Relaxed structures: PtNiGeSi

Films of PtNiGeSi with (110) faces were cut to different thicknesses. Each has the bulk's composition, and bare surfaces. Indices refer to the conventional cell of the ordered crystal (P4mm). The in-plane lattice was held at the bulk's, and all atoms relaxed.

The (110) surface of PtNiGeSi (P4mm), 4.8 Å film, relaxed in PBE (GPAW):
8
Lattice="4.9991 0 0 0 4.7673 0 0 0 15.3828" pbc="T T F"
Ge 0.868 0.001 6.428
Pt 3.377 0.001 6.382
Si 4.147 2.384 6.629
Ni 1.606 2.384 6.665
Ni 1.606 0.001 8.718
Si 4.147 0.001 8.753
Ge 0.868 2.384 8.955
Pt 3.377 2.384 9.001

The (110) surface of PtNiGeSi (P4mm), 7.1 Å film, relaxed in PBE (GPAW):
12
Lattice="4.9991 0 0 0 4.7673 0 0 0 17.7655" pbc="T T F"
Ge 0.86 0.001 6.44
Pt 3.356 0.001 6.541
Si 4.182 2.384 6.502
Ni 1.622 2.384 6.622
Ni 1.583 0.001 8.883
Si 4.201 0.001 8.883
Ge 0.829 2.385 8.883
Pt 3.343 2.385 8.883
Ni 1.622 2.385 11.143
Pt 3.356 0.001 11.225
Ge 0.86 0.001 11.325
Si 4.182 2.385 11.263

The (110) surface of PtNiGeSi (P4mm), 9.5 Å film, relaxed in PBE (GPAW):
16
Lattice="4.9991 0 0 0 4.7673 0 0 0 20.1483" pbc="T T F"
Ge 0.886 0.001 6.388
Pt 3.376 0.001 6.436
Ni 1.654 2.384 6.64
Si 4.139 2.384 6.585
Si 4.195 0.001 8.734
Ni 1.572 0.001 8.858
Ge 0.834 2.384 8.85
Pt 3.342 2.384 9.072
Pt 3.342 0.001 11.076
Ge 0.834 0.001 11.298
Ni 1.572 2.385 11.29
Si 4.195 2.385 11.415
Ni 1.654 0.002 13.508
Si 4.139 0.002 13.563
Pt 3.376 2.385 13.712
Ge 0.886 2.385 13.76
